Relaxed structures from a DFT study of interstitial Ag in SiO2 (P3221)

They can include metastable forms and reference structures, such as a clean host or a free molecule. Learned potentials proposed many of the starting structures, and made any amorphous part.

A periodic cell (AgO108Si54, charge +1), relaxed in r2SCAN:
163
Lattice="7.3794 -4.2605 -10.8317 0 8.521 -10.8317 7.3794 4.2605 10.8317" pbc="T T T"
O 8.693 5.41 -17.429
O 5.761 3.685 -16.945
Si 6.286 2.289 -16.347
O 7.738 2.497 -15.683
O 7.685 6.037 -15.107
Si 8.673 1.999 -14.461
Si 6.221 6.275 -14.488
Si 11.152 6.252 -14.457
O 8.107 0.633 -13.824
O 5.716 4.9 -13.822
O 10.634 4.868 -13.811
O 8.737 3.129 -13.307
O 6.308 7.407 -13.342
O 11.2 7.371 -13.289
Si 7.204 -0.009 -12.65
Si 4.788 4.275 -12.659
Si 9.674 4.27 -12.656
O 6.267 1.123 -11.984
O 3.831 5.403 -12.019
O 8.745 5.421 -12.017
O 8.165 -0.62 -11.505
O 5.709 3.643 -11.491
O 10.601 3.648 -11.479
O 3.247 7.907 -11.508
O 8.124 7.904 -11.456
O 13.086 7.893 -11.492
Si 3.775 6.528 -10.858
Si 6.232 2.265 -10.838
Si 11.09 2.261 -10.83
Si 8.677 6.521 -10.833
O 7.706 2.503 -10.225
O 5.241 6.747 -10.225
O 10.138 6.77 -10.202
O 7.693 -2.478 -9.667
O 7.689 6.006 -9.662
O 12.588 5.997 -9.688
O 2.779 6.051 -9.68
O 5.246 1.785 -9.645
O 10.154 1.81 -9.6
Si 6.247 -2.254 -8.997
Si 3.812 2.027 -8.957
Si 8.662 2.019 -9.014
Si 1.313 6.246 -9.044
Si 6.219 6.242 -9.04
Si 11.134 6.253 -9.038
O 8.121 0.637 -8.394
O 5.694 4.858 -8.394
O 10.585 4.879 -8.394
O 3.16 9.116 -8.369
O 8.112 9.135 -8.415
O 13.095 9.127 -8.415
O 6.26 7.361 -7.873
O 11.222 7.368 -7.87
O 6.3 -1.143 -7.82
O 8.695 3.134 -7.846
O 1.326 7.334 -7.847
O 3.903 3.063 -7.731
Si 12.157 8.526 -7.251
Si 7.229 0.023 -7.196
Si 4.805 4.276 -7.178
Si 9.656 4.268 -7.221
Si 2.234 8.498 -7.203
Si 7.187 8.513 -7.234
O 13.701 5.427 -6.682
O 11.251 1.179 -6.649
O 3.848 5.427 -6.58
O 8.718 5.402 -6.567
O 6.258 9.67 -6.604
O 11.209 9.662 -6.614
O 6.323 1.177 -6.515
O 3.183 -0.63 -6.109
O 8.203 -0.584 -6.057
O 0.726 3.614 -6.086
O 10.606 3.651 -6.067
O 5.758 3.713 -5.997
O 3.167 7.903 -6.023
O 8.098 7.888 -6.045
Si 3.746 -1.996 -5.454
Si 1.261 2.22 -5.484
Si 11.167 2.269 -5.457
Si 8.689 -1.989 -5.435
Si 6.246 2.31 -5.364
Si 3.726 6.527 -5.406
Si 8.626 6.507 -5.398
O 2.761 2.399 -4.924
O 10.157 -1.784 -4.803
O 5.205 -1.745 -4.812
O 12.623 2.5 -4.807
O 7.688 2.57 -4.681
O 10.082 6.744 -4.746
O 5.179 6.799 -4.749
O 12.645 6.088 -4.361
O 10.166 1.747 -4.29
O 5.24 10.295 -4.256
O 10.139 10.274 -4.278
O 5.219 1.83 -4.205
O 2.767 5.974 -4.228
O 7.612 5.964 -4.237
Si 3.697 1.96 -3.692
Si 11.212 6.301 -3.685
Si 8.673 10.513 -3.652
Si 8.75 2.045 -3.589
Si 13.61 1.983 -3.632
Si 6.154 6.253 -3.6
O 10.863 4.852 -3.054
O 3.211 0.582 -3.021
O 13.076 0.597 -3.005
O 8.117 9.123 -3.04
O 8.2 0.715 -2.877
O 5.538 4.885 -2.917
O 3.579 3.125 -2.563
O 13.665 3.092 -2.457
O 8.93 3.221 -2.453
O 11.25 7.385 -2.491
O 8.731 11.604 -2.46
O 6.314 7.319 -2.394
Si 2.286 -0.021 -1.833
Si 7.222 -0.001 -1.81
Si 12.154 -0.014 -1.828
Si 4.478 4.221 -1.842
Si 9.983 4.312 -1.848
Si 7.23 8.532 -1.831
O 1.358 1.129 -1.185
O 6.205 1.091 -1.188
O 11.239 1.147 -1.179
Ag 7.226 4.538 -1.214
O 3.625 5.379 -1.153
O 9.154 5.576 -1.195
O 6.282 9.651 -1.18
O 5.36 3.477 -0.653
O 8.227 7.971 -0.68
O 10.792 3.674 -0.639
Si 6.062 2.138 0.013
Si 11.176 2.242 0.001
Si 1.297 2.256 -0.025
Si 8.829 6.659 0.011
Si 6.216 10.771 -0.011
O 5.234 6.656 0.529
O 2.762 2.482 0.616
O 7.535 2.5 0.601
O 7.677 10.995 0.631
O 12.597 2.489 0.694
O 10.197 6.947 0.773
O 7.712 5.997 1.003
O 10.043 1.783 1.055
O 5.157 1.624 1.219
Si 8.603 1.993 1.742
Si 6.253 6.229 1.715
Si 3.698 1.965 1.828
O 5.748 4.847 2.382
O 10.588 4.889 2.404
O 8.226 9.087 2.398
O 6.321 7.373 2.846
O 3.826 3.125 2.942
O 8.699 3.127 2.88
Si 7.239 8.509 3.54
Si 4.786 4.266 3.561
Si 9.637 4.251 3.552
O 8.659 5.379 4.165
O 5.7 3.655 4.743
Si 6.219 2.272 5.39
O 7.692 2.507 6.004
O 7.693 5.996 6.563

A periodic cell (AgO48Si24, charge +1), relaxed in r2SCAN:
73
Lattice="-4.9196 -8.521 0 -9.8392 0 0 0 0 -10.8317" pbc="T T T"
Si -13.467 -6.286 -10.826
O -7.004 -5.878 -10.188
O -12.052 -5.829 -10.192
O -4.627 -2.259 -10.182
O -9.531 -1.781 -10.233
Ag -4.624 -0.002 -9.933
O -9.543 -6.265 -9.673
O -7.135 -2.701 -9.668
O -2.086 -2.646 -9.672
O -4.61 -6.746 -9.628
Si -6.07 -6.482 -9.002
Si -11.046 -6.216 -9.01
Si -3.526 -2.522 -8.985
Si -8.549 -2.239 -9.034
O -6.692 -7.87 -8.45
O -11.407 -7.701 -8.444
O -3.95 -3.836 -8.192
O -9.126 -3.507 -8.244
O -3.545 -1.217 -7.994
O -8.347 -0.998 -8.033
O -6.004 -5.416 -7.795
O -11.063 -5.199 -7.787
Si -12.364 -8.406 -7.313
Si -2.686 -0.012 -7.288
Si -5.051 -4.318 -7.097
Si -10.042 -4.157 -7.093
O -8.629 -7.422 -6.711
O -13.317 -7.287 -6.662
O -5.93 -3.059 -6.613
O -10.956 -3.051 -6.385
O -6.519 -0.544 -6.17
O -1.778 -0.559 -6.082
O -9.101 -4.919 -6.034
O -4.252 -4.93 -5.84
Si -8.604 -6.349 -5.483
Si -6.056 -1.923 -5.468
Si -13.477 -6.342 -5.358
Si -1.201 -1.854 -5.312
O -7.101 -6.223 -4.915
O -12.049 -6.117 -4.656
O -4.637 -1.67 -4.747
O -9.573 -1.513 -4.737
O -7.13 -2.413 -4.37
O -4.654 -7.013 -4.292
O -9.556 -6.855 -4.28
O -2.18 -2.3 -4.112
Si -6.12 -6.669 -3.716
Si -8.558 -2.183 -3.669
Si -10.975 -6.604 -3.557
Si -3.683 -2.172 -3.543
O -9.172 -3.595 -3.186
O -4.176 -3.603 -2.99
O -11.433 -7.984 -2.854
O -6.694 -7.963 -2.943
O -6.032 -5.47 -2.645
O -10.851 -5.465 -2.415
O -8.398 -1.237 -2.367
O -3.711 -1.097 -2.318
Si -5.119 -4.366 -1.933
Si -9.973 -4.207 -1.93
Si -7.607 -8.51 -1.739
Si -7.445 -0.119 -1.714
O -6.14 -3.323 -1.242
O -10.926 -3.107 -1.234
O -13.267 -7.523 -1
O -8.464 -7.303 -1.033
O -4.205 -5.016 -0.781
O -8.874 -4.685 -0.832
O -6.494 -0.824 -0.579
O -1.778 -0.654 -0.575
Si -8.446 -6 -0.04
Si -6.128 -2.31 -0.015
Si -10.992 -2.042 -0.026

A periodic cell (AgO108Si54, charge +1), relaxed in r2SCAN:
163
Lattice="7.3794 -4.2605 -10.8317 0 8.521 -10.8317 7.3794 4.2605 10.8317" pbc="T T T"
O 8.773 5.457 -17.427
O 5.701 3.644 -16.886
Si 6.231 2.26 -16.255
O 7.692 2.517 -15.624
O 7.697 6.072 -15.06
Si 8.708 2.009 -14.474
Si 11.165 6.246 -14.453
Si 6.233 6.286 -14.415
O 8.184 0.618 -13.843
O 5.714 4.887 -13.796
O 10.649 4.852 -13.828
O 8.775 3.104 -13.288
O 11.238 7.351 -13.275
O 6.27 7.405 -13.228
Si 7.246 0.004 -12.675
Si 4.789 4.173 -12.684
Si 9.712 4.252 -12.657
O 3.743 5.24 -12.064
O 6.33 1.139 -11.995
O 8.784 5.427 -12.047
O 8.182 -0.657 -11.543
O 5.725 3.626 -11.487
O 10.628 3.653 -11.466
O 3.32 7.734 -11.454
O 13.103 7.903 -11.473
O 8.101 7.877 -11.393
Si 3.728 6.274 -10.856
Si 6.256 2.251 -10.828
Si 8.723 6.488 -10.838
O 7.714 2.51 -10.192
O 5.235 6.334 -10.189
O 10.174 6.751 -10.2
Ag 5.289 8.522 -9.929
O 10.17 1.746 -9.668
O 5.249 1.766 -9.659
O 2.752 5.887 -9.657
O 7.765 5.89 -9.669
O 12.633 6.02 -9.662
O 7.711 -2.471 -9.643
Si 6.24 -2.253 -9.015
Si 3.784 1.993 -9.024
Si 8.711 1.994 -9.027
Si 6.329 6.03 -8.985
Si 1.311 6.258 -9.026
Si 11.174 6.26 -9.022
O 8.102 9.165 -8.466
O 8.158 0.619 -8.391
O 10.656 4.88 -8.367
O 13.104 9.139 -8.385
O 3.322 9.309 -8.402
O 5.875 4.706 -8.229
O 6.326 7.321 -7.968
O 1.463 7.476 -7.979
O 8.794 3.105 -7.858
O 11.216 7.396 -7.873
O 6.296 -1.139 -7.845
O 3.838 3.104 -7.845
Si 7.229 8.506 -7.27
Si 2.351 8.614 -7.272
Si 7.226 0.017 -7.215
Si 9.7 4.271 -7.216
Si 12.158 8.533 -7.223
Si 4.777 4.204 -7.14
O 6.284 1.162 -6.578
O 3.889 5.448 -6.628
O 8.726 5.416 -6.625
O 13.669 5.398 -6.579
O 6.271 9.639 -6.631
O 11.238 9.693 -6.585
O 11.257 1.248 -6.55
O 8.173 7.905 -6.118
O 3.288 7.954 -6.14
O 3.269 -0.591 -6.03
O 8.169 -0.576 -6.042
O 0.804 3.642 -6.015
O 10.594 3.707 -5.992
O 5.599 3.596 -5.899
Si 8.695 6.526 -5.451
Si 3.795 6.578 -5.47
Si 3.785 -1.986 -5.406
Si 8.696 -1.96 -5.406
Si 6.216 2.213 -5.353
Si 1.329 2.252 -5.384
Si 11.15 2.331 -5.363
O 10.161 -1.747 -4.772
O 12.62 2.55 -4.75
O 10.159 6.747 -4.816
O 5.256 6.867 -4.848
O 5.235 -1.736 -4.747
O 2.788 2.448 -4.716
O 7.688 2.466 -4.746
O 12.619 5.971 -4.276
O 2.787 6.072 -4.311
O 7.688 6.057 -4.279
O 5.235 10.255 -4.279
O 10.16 10.267 -4.255
O 5.257 1.654 -4.177
O 10.16 1.775 -4.208
Si 11.15 6.19 -3.662
Si 6.216 6.309 -3.672
Si 3.796 1.943 -3.556
Si 8.695 1.996 -3.575
Si 13.612 2.001 -3.603
Si 8.696 10.482 -3.62
O 5.601 4.924 -3.127
O 13.083 0.616 -2.972
O 10.595 4.815 -3.033
O 8.169 9.097 -2.984
O 3.29 0.567 -2.885
O 8.174 0.618 -2.907
O 11.258 7.275 -2.477
O 3.889 3.075 -2.399
O 8.726 3.107 -2.401
O 13.669 3.123 -2.447
O 6.283 7.36 -2.447
O 8.774 11.586 -2.432
Si 4.778 4.318 -1.886
Si 2.351 -0.091 -1.755
Si 7.229 0.016 -1.756
Si 12.159 -0.011 -1.804
Si 9.7 4.25 -1.81
Si 7.226 8.504 -1.811
O 11.218 1.126 -1.154
O 3.84 5.418 -1.181
O 8.796 5.418 -1.168
O 6.296 9.661 -1.18
O 6.326 1.201 -1.058
O 1.461 1.046 -1.048
O 5.874 3.815 -0.797
O 10.656 3.641 -0.659
O 8.158 7.902 -0.634
Si 1.311 2.263 0
Si 11.175 2.261 -0.005
Si 6.328 2.492 -0.041
Si 3.783 6.528 -0.002
Si 8.711 6.528 0.001
Si 6.24 10.774 -0.011
O 12.634 2.501 0.636
O 2.752 2.633 0.63
O 7.765 2.632 0.643
O 5.248 6.756 0.634
O 10.17 6.775 0.642
O 7.71 10.992 0.618
O 10.174 1.77 1.172
O 5.234 2.188 1.163
O 7.715 6.011 1.166
Si 8.723 2.033 1.811
Si 3.728 2.248 1.83
Si 6.256 6.27 1.802
O 10.629 4.868 2.44
O 5.726 4.895 2.463
O 8.184 9.179 2.519
O 8.785 3.095 3.02
O 3.742 3.284 3.037
O 6.33 7.383 2.968
Si 9.713 4.269 3.631
Si 7.246 8.517 3.649
Si 4.788 4.349 3.658
O 8.776 5.418 4.26
O 5.711 3.635 4.773
Si 6.233 2.236 5.389
O 7.696 2.45 6.034
O 7.694 6.003 6.598

A periodic cell (AgO108Si54, charge -1), relaxed in r2SCAN:
163
Lattice="7.3794 -4.2605 -10.8317 0 8.521 -10.8317 7.3794 4.2605 10.8317" pbc="T T T"
O 8.779 5.402 -17.431
O 5.667 3.587 -16.843
Si 6.218 2.203 -16.215
O 7.673 2.412 -15.562
O 7.702 6.007 -15.097
Si 6.241 6.242 -14.459
Si 8.687 1.926 -14.389
Si 11.139 6.225 -14.443
O 5.71 4.868 -13.802
O 10.597 4.85 -13.825
O 8.155 0.543 -13.719
O 8.75 3.085 -13.276
O 6.279 7.379 -13.311
O 11.207 7.353 -13.282
Si 7.152 -0.068 -12.608
Si 4.817 4.237 -12.611
Si 9.705 4.219 -12.617
O 3.878 5.367 -11.951
O 8.739 5.399 -12.041
O 6.326 1.108 -11.896
O 5.773 3.63 -11.467
O 3.241 7.852 -11.504
O 8.129 7.888 -11.482
O 13.112 7.891 -11.519
O 7.937 -0.906 -11.443
O 10.62 3.666 -11.443
Ag 9.904 0.229 -10.906
Si 8.679 6.498 -10.864
Si 8.511 -2.275 -10.785
Si 6.291 2.271 -10.766
Si 3.782 6.501 -10.81
O 5.226 6.786 -10.151
O 10.136 6.764 -10.221
O 7.73 2.552 -10.127
O 2.77 6.006 -9.652
O 7.682 5.996 -9.69
O 12.605 6.055 -9.685
O 7.557 -2.737 -9.599
O 5.253 1.792 -9.617
O 10.307 2.402 -9.241
Si 11.134 6.255 -9.053
Si 6.153 -2.258 -8.97
Si 3.775 2.001 -9.012
Si 1.304 6.244 -9.02
Si 6.244 6.242 -9.012
Si 8.764 2.212 -8.908
O 5.685 4.865 -8.39
O 10.622 4.901 -8.386
O 8.124 9.151 -8.422
O 8.275 0.768 -8.299
O 3.356 9.055 -8.294
O 12.979 9.211 -8.254
O 6.365 -1.044 -7.941
O 1.388 7.365 -7.856
O 11.188 7.365 -7.875
O 3.808 3.116 -7.845
O 6.351 7.33 -7.819
O 8.5 3.318 -7.726
Si 7.292 0.074 -7.228
Si 4.754 4.261 -7.214
Si 9.656 4.33 -7.23
Si 2.335 8.48 -7.174
Si 7.229 8.543 -7.225
Si 12.079 8.477 -7.147
O 11.153 1.102 -6.577
O 6.3 1.154 -6.557
O 3.818 5.415 -6.592
O 13.657 5.374 -6.571
O 8.871 5.605 -6.631
O 6.237 9.666 -6.627
O 11.104 9.574 -6.492
O 3.262 -0.653 -6.086
O 8.17 -0.624 -6.063
O 0.787 3.634 -6.068
O 10.567 3.646 -6.074
O 5.674 3.653 -6.038
O 3.2 7.865 -5.959
O 8.205 8.053 -6.032
Si 11.106 2.262 -5.456
Si 3.767 -2.02 -5.404
Si 8.703 -2.002 -5.429
Si 1.305 2.266 -5.397
Si 6.222 2.28 -5.4
Si 3.755 6.468 -5.364
Si 8.771 6.661 -5.435
O 12.588 2.489 -4.853
O 5.252 -1.803 -4.821
O 10.163 -1.766 -4.79
O 2.756 2.523 -4.755
O 7.681 2.508 -4.762
O 10.22 6.891 -4.76
O 5.225 6.686 -4.747
O 7.773 6.089 -4.324
O 5.214 1.754 -4.247
O 10.146 1.783 -4.242
O 2.74 5.911 -4.242
O 12.603 5.954 -4.214
O 5.228 10.254 -4.247
O 10.176 10.318 -4.201
Si 13.552 2.01 -3.653
Si 8.681 1.998 -3.606
Si 3.781 2.089 -3.581
Si 6.316 6.206 -3.644
Si 11.148 6.268 -3.592
Si 8.683 10.493 -3.638
O 6.01 4.707 -3.125
O 8.172 0.602 -2.979
O 13.044 0.621 -3.01
O 10.541 4.899 -2.999
O 3.227 0.737 -2.882
O 8.224 9.122 -2.948
O 13.539 3.149 -2.5
O 3.901 3.284 -2.508
O 6.421 7.342 -2.504
O 8.739 11.638 -2.513
O 8.741 3.089 -2.414
O 11.257 7.343 -2.393
Si 4.933 4.422 -1.923
Si 2.3 -0.045 -1.824
Si 7.216 -0.001 -1.823
Si 12.143 -0.017 -1.827
Si 9.656 4.263 -1.805
Si 7.268 8.491 -1.801
O 4.381 5.884 -1.611
O 1.231 0.946 -1.15
O 11.219 1.128 -1.164
O 6.286 1.158 -1.198
O 6.32 9.646 -1.182
O 8.734 5.395 -1.131
O 10.637 3.648 -0.671
O 5.738 3.699 -0.701
O 8.185 7.906 -0.604
Si 6.197 2.307 -0.059
Si 11.126 2.259 -0.016
Si 3.734 6.438 -0.016
Si 8.68 6.512 0.041
Si 6.238 10.769 -0.024
O 7.643 2.52 0.628
O 5.26 6.738 0.607
O 10.165 6.743 0.639
O 7.694 11.01 0.634
O 2.595 2.212 0.698
O 12.566 2.495 0.667
O 5.16 1.788 1.074
O 10.102 1.769 1.132
O 7.708 6.016 1.227
Si 3.745 1.924 1.818
Si 8.648 2.016 1.78
Si 6.195 6.245 1.789
O 8.143 9.129 2.447
O 5.7 4.855 2.463
O 10.62 4.877 2.454
O 3.793 3.095 2.929
O 8.737 3.124 2.955
O 6.279 7.346 2.984
Si 4.726 4.246 3.589
Si 9.686 4.25 3.613
Si 7.209 8.492 3.605
O 8.764 5.374 4.303
O 5.649 3.619 4.772
Si 6.197 2.242 5.396
O 7.681 2.435 6.012
O 7.666 6.059 6.604

A periodic cell (AgO48Si24, charge -1), relaxed in r2SCAN:
73
Lattice="-4.9196 -8.521 0 -9.8392 0 0 0 0 -10.8317" pbc="T T T"
Si -8.387 -5.937 -10.82
Si -6.068 -2.096 -10.774
Si -1.203 -2.019 -10.787
Ag -4.872 -0.114 -10.693
O -11.973 -6.049 -10.277
O -6.965 -5.726 -10.12
O -9.621 -1.77 -10.105
O -4.766 -2.896 -9.93
O -4.587 -6.689 -9.655
O -9.445 -6.431 -9.678
O -2.144 -2.653 -9.648
O -7.134 -2.609 -9.58
Si -10.968 -6.426 -9.076
Si -6.02 -6.392 -8.984
Si -8.546 -2.222 -8.988
Si -3.593 -2.568 -8.932
O -6.711 -7.76 -8.467
O -11.398 -7.814 -8.382
O -9.097 -3.523 -8.19
O -3.6 -1.152 -8.089
O -10.982 -5.338 -7.899
O -8.452 -0.993 -7.923
O -3.689 -3.758 -7.833
O -5.849 -5.386 -7.741
Si -2.705 -0.015 -7.378
Si -12.389 -8.434 -7.266
Si -10.062 -4.262 -7.148
Si -4.945 -4.282 -6.988
O -8.587 -7.472 -6.622
O -13.271 -7.247 -6.615
O -11.11 -3.242 -6.483
O -5.926 -3.078 -6.547
O -1.715 -0.654 -6.268
O -6.576 -0.567 -6.088
O -9.157 -4.986 -6.01
O -4.272 -4.928 -5.67
Si -1.204 -1.973 -5.504
Si -8.605 -6.385 -5.417
Si -6.042 -1.932 -5.42
Si -13.448 -6.343 -5.29
O -9.496 -1.814 -5.09
O -7.115 -6.2 -4.824
O -4.594 -1.656 -4.769
O -12.033 -6.133 -4.556
O -4.646 -7.049 -4.287
O -7.073 -2.424 -4.278
O -9.562 -6.894 -4.212
O -2.111 -2.261 -4.202
Si -8.593 -2.169 -3.798
Si -6.058 -6.597 -3.655
Si -3.595 -2.108 -3.578
Si -10.962 -6.621 -3.447
O -9.133 -3.518 -3.093
O -4.051 -3.509 -2.952
O -6.547 -7.9 -2.867
O -8.72 -0.888 -2.853
O -11.447 -7.962 -2.698
O -5.908 -5.344 -2.665
O -3.588 -0.955 -2.451
O -10.783 -5.423 -2.374
Si -5.036 -4.225 -1.875
Si -9.956 -4.139 -1.854
Si -7.736 -0.128 -1.819
Si -7.528 -8.432 -1.712
O -13.503 -7.44 -1.163
O -6.041 -3.196 -1.214
O -10.947 -3.041 -1.215
O -8.273 -7.097 -1.127
O -4.068 -4.947 -0.807
O -8.93 -4.603 -0.685
O -7.327 -1.181 -0.735
O -1.766 -0.61 -0.525
Si -13.457 -6.279 -0.057

A periodic cell (AgO48Si24, charge -1), relaxed in r2SCAN:
73
Lattice="-4.9196 -8.521 0 -9.8392 0 0 0 0 -10.8317" pbc="T T T"
Si -8.531 -6.315 -10.827
Si -1.272 -2.202 -10.78
Ag -8.459 -0.33 -10.364
O -7.134 -5.975 -10.105
O -12.024 -5.874 -10.086
O -4.982 -1.443 -10.062
O -2.572 -2.458 -9.901
O -4.643 -6.743 -9.836
O -9.854 -2.381 -9.799
O -9.59 -6.824 -9.716
O -7.045 -2.84 -9.641
Si -3.91 -2.096 -9.093
Si -10.996 -6.502 -8.997
Si -6.057 -6.517 -9.05
Si -8.445 -2.495 -8.936
O -6.505 -7.949 -8.438
O -4.348 -3.491 -8.415
O -11.571 -7.843 -8.313
O -8.735 -3.843 -8.074
O -3.574 -1.06 -7.882
O -5.935 -5.479 -7.829
O -10.817 -5.419 -7.822
O -8.428 -1.266 -7.807
Si -7.483 -8.504 -7.263
Si -5.103 -4.237 -7.223
Si -7.545 -0.06 -7.185
Si -9.897 -4.321 -7.09
O -8.313 -7.268 -6.638
O -10.854 -3.107 -6.628
O -13.427 -7.465 -6.504
O -6.041 -3.216 -6.404
O -4.013 -4.849 -6.203
O -6.534 -0.651 -6.078
O -1.688 -0.636 -6.071
O -9.134 -4.917 -5.796
Si -13.367 -6.202 -5.482
Si -10.984 -2.022 -5.445
Si -8.46 -6.307 -5.347
Si -6.061 -1.999 -5.336
O -11.843 -5.912 -5.018
O -9.548 -1.752 -4.771
O -7.024 -6.048 -4.676
O -4.594 -1.723 -4.725
O -9.475 -6.962 -4.275
O -2.166 -2.594 -4.331
O -4.497 -6.52 -4.229
O -7.081 -2.41 -4.162
Si -10.964 -6.53 -3.8
Si -8.554 -2.157 -3.557
Si -3.561 -2.241 -3.592
Si -5.945 -6.427 -3.53
O -11.763 -7.824 -3.347
O -6.327 -7.85 -2.87
O -9.051 -3.536 -2.89
O -4.164 -3.547 -2.886
O -10.848 -5.434 -2.618
O -3.276 -1.119 -2.481
O -8.558 -0.964 -2.48
O -5.993 -5.306 -2.375
Si -12.373 -8.395 -1.943
Si -10.001 -4.306 -1.846
Si -2.356 -0.025 -1.76
Si -5.161 -4.074 -1.712
O -13.169 -7.036 -1.357
O -11.031 -3.274 -1.159
O -6.137 -0.484 -1.236
O -8.249 -7.453 -1.096
O -6.142 -2.978 -1.131
O -9.092 -4.99 -0.707
O -1.408 -0.72 -0.628
O -4.194 -4.677 -0.545
Si -3.568 -6.07 -0.068
Si -6.427 -1.723 -0.021

A periodic cell (AgO108Si54, atomic moments summing to 0.6 μB), relaxed in r2SCAN:
163
Lattice="7.3794 -4.2605 -10.8317 0 8.521 -10.8317 7.3794 4.2605 10.8317" pbc="T T T"
O 8.707 5.437 -17.382
O 5.703 3.656 -16.894
Si 6.216 2.283 -16.225
O 7.69 2.494 -15.607
O 7.635 5.781 -14.972
Si 8.676 1.984 -14.432
Si 6.17 6.201 -14.432
Si 11.074 6.263 -14.442
O 8.144 0.601 -13.8
O 5.511 4.862 -13.835
O 10.597 4.867 -13.791
O 8.736 3.096 -13.261
O 6.297 7.333 -13.282
O 11.197 7.369 -13.272
Si 4.604 4.269 -12.65
Si 7.243 0.008 -12.595
Si 9.66 4.251 -12.626
O 6.311 1.168 -11.975
O 3.697 5.432 -11.999
O 8.734 5.409 -11.999
O 10.596 3.64 -11.453
O 5.563 3.676 -11.509
O 8.139 7.902 -11.463
O 13.072 7.913 -11.471
O 8.214 -0.589 -11.447
O 3.263 7.944 -11.416
Si 6.181 2.34 -10.868
Si 8.713 -1.969 -10.777
Si 11.061 2.243 -10.793
Si 3.742 6.528 -10.809
Si 8.677 6.52 -10.829
O 7.638 2.772 -10.316
O 5.227 6.7 -10.209
O 10.141 6.764 -10.2
O 9.975 1.736 -9.698
O 5.215 1.825 -9.683
O 7.694 6.013 -9.651
O 12.596 5.997 -9.693
O 7.7 -2.464 -9.624
O 2.76 6.053 -9.62
Si 8.491 2.093 -9.122
Si 6.215 -2.256 -9.017
Si 3.77 2.023 -9.017
Si 6.226 6.238 -9.025
Si 11.141 6.244 -9.041
Si 1.294 6.294 -8.999
O 7.62 0.81 -8.678
O 5.711 4.869 -8.353
O 10.601 4.859 -8.413
O 8.165 9.149 -8.381
O 13.075 9.116 -8.416
O 3.267 9.165 -8.299
O 8.687 3.121 -7.888
O 1.344 7.438 -7.862
O 6.28 7.384 -7.885
O 11.221 7.35 -7.865
O 6.2 -1.163 -7.841
O 3.815 3.13 -7.839
Ag 9.562 -0.13 -7.376
Si 9.664 4.233 -7.255
Si 7.157 0.006 -7.216
Si 4.758 4.267 -7.192
Si 7.23 8.51 -7.231
Si 12.146 8.516 -7.238
Si 2.276 8.554 -7.172
O 11.448 1.117 -6.566
O 6.203 1.165 -6.57
O 3.817 5.43 -6.582
O 8.748 5.37 -6.579
O 6.302 9.647 -6.559
O 11.205 9.661 -6.599
O 13.638 5.401 -6.54
O 3.216 -0.628 -6.056
O 10.625 3.576 -6.131
O 8.16 7.876 -6.074
O 0.768 3.649 -6.021
O 5.672 3.666 -6.002
O 3.185 7.912 -6.001
O 7.686 -0.738 -5.746
Si 3.778 -2.003 -5.43
Si 1.306 2.263 -5.395
Si 6.206 2.261 -5.399
Si 11.202 2.259 -5.418
Si 3.745 6.525 -5.396
Si 8.673 6.495 -5.426
Si 8.519 -2.053 -5.31
O 5.232 -1.768 -4.792
O 2.769 2.494 -4.762
O 7.687 2.473 -4.786
O 10.137 6.73 -4.8
O 5.211 6.761 -4.766
O 10.002 -1.74 -4.713
O 12.615 2.568 -4.716
O 7.699 10.928 -4.689
O 10.153 1.705 -4.323
O 7.667 6.005 -4.258
O 5.136 10.297 -4.301
O 5.235 1.785 -4.194
O 2.762 5.998 -4.226
O 12.603 6.084 -4.203
O 10.184 10.277 -4.237
Si 3.765 2.007 -3.585
Si 8.702 1.953 -3.643
Si 13.616 2.012 -3.566
Si 6.216 6.26 -3.603
Si 11.114 6.252 -3.609
Si 8.748 10.491 -3.551
O 8.208 0.564 -2.99
O 13.059 0.62 -2.973
O 10.636 4.835 -3.007
O 3.243 0.624 -2.941
O 5.692 4.893 -2.93
O 8.256 9.094 -2.924
O 8.789 3.071 -2.472
O 6.303 7.398 -2.46
O 3.802 3.129 -2.423
O 13.694 3.096 -2.372
O 11.061 7.353 -2.425
O 8.791 11.628 -2.399
Si 2.325 0.016 -1.762
Si 7.241 -0.031 -1.84
Si 12.129 -0.004 -1.805
Si 9.701 4.236 -1.83
Si 4.748 4.262 -1.779
Si 7.244 8.526 -1.803
O 6.322 1.157 -1.253
O 11.185 1.14 -1.174
O 8.779 5.405 -1.203
O 6.314 9.696 -1.197
O 1.404 1.167 -1.109
O 3.808 5.395 -1.128
O 5.677 3.623 -0.617
O 10.626 3.642 -0.646
O 8.156 7.912 -0.626
Si 6.248 2.225 -0.049
Si 11.153 2.259 -0.006
Si 8.712 6.524 -0.034
Si 6.224 10.789 -0.009
O 7.695 2.477 0.613
O 12.625 2.475 0.605
O 10.147 6.777 0.643
O 7.677 11.022 0.65
O 2.795 2.527 0.731
O 5.119 6.713 0.739
O 5.256 1.628 1.087
O 7.682 6.045 1.104
O 10.16 1.771 1.174
Si 3.857 1.944 1.806
Si 8.693 2.004 1.796
Si 6.26 6.29 1.794
O 10.624 4.896 2.449
O 5.922 4.863 2.46
O 8.167 9.182 2.503
O 8.739 3.142 2.944
O 4.151 3.069 2.964
O 6.316 7.403 2.961
Si 5.056 4.246 3.639
Si 9.685 4.272 3.606
Si 7.225 8.544 3.646
O 8.749 5.417 4.258
O 5.914 3.655 4.84
Si 6.263 2.21 5.468
O 7.686 6.02 6.606
